VMoO5 (Pm)

This crystal was modelled from TiWO5 (Pm; itself made from Ta2O5 by substitution) by replacing W by Mo, then replacing Ti by V.

PBE: plane-wave DFT, gave the structure
MACE-MPA-0: machine-learned potential, relaxed for itself

Computing times, on virtual CPUs of a shared Intel Xeon (Granite Rapids) server
Method | k-points | One run
PBE | 10×11×11 | 2.2 min on 8 CPUs
MACE-MPA-0 | n/a | under 1 s on 1 CPU
One run is the wall time to compute the 7-atom cell from scratch, at fixed geometry with those k-points, plus any analysis of its bands, orbitals and charges, which differs between methods.

A machine-learned potential finds that this structure, once disturbed, distorts and gains at least 37 meV per atom. The relaxed crystal lies within 0.1 Å of the higher symmetry Amm2. In a test of crystals so near a higher symmetry, about one in twenty had stopped over 1 meV per atom short of its minimum. The density of states is a broadened average over interpolated bands, and can be 20% or more from the value at the Fermi level itself. PBE often misses the gap of magnetic compounds like this one. The spins were started parallel, and another order may lie lower.

The crystal is monoclinic (Pm). Its primitive cell in extended XYZ format, in Å:
7
Lattice="3.7308 0 0 0 -6.3229 1.8472 0 -6.3303 -1.8712" pbc="T T T"
O 1.865 -5.008 -0.949
O 1.865 -7.63 0.916
O 0 -5.526 0.911
O 0 -7.161 -0.944
O 0 -3.157 -0.927
V 0 -4.989 -0.932
Mo 0 -7.653 0.917

Method | Formation energy (eV/atom) | Spin moment per atom (μB) | Volume per atom (Å³) | Density of states at E_F (states/eV per atom)
PBE | −2.039 | 0.09 | 12.54 | 0.36
MACE-MPA-0 | n/a | n/a | 13.19 | n/a

It has no band gap in PBE, and the states at the Fermi level are mainly V d and Mo d.

At 0 K, MACE-MPA-0 finds it unstable, with imaginary vibration at the zone centre (down to 413i cm⁻¹).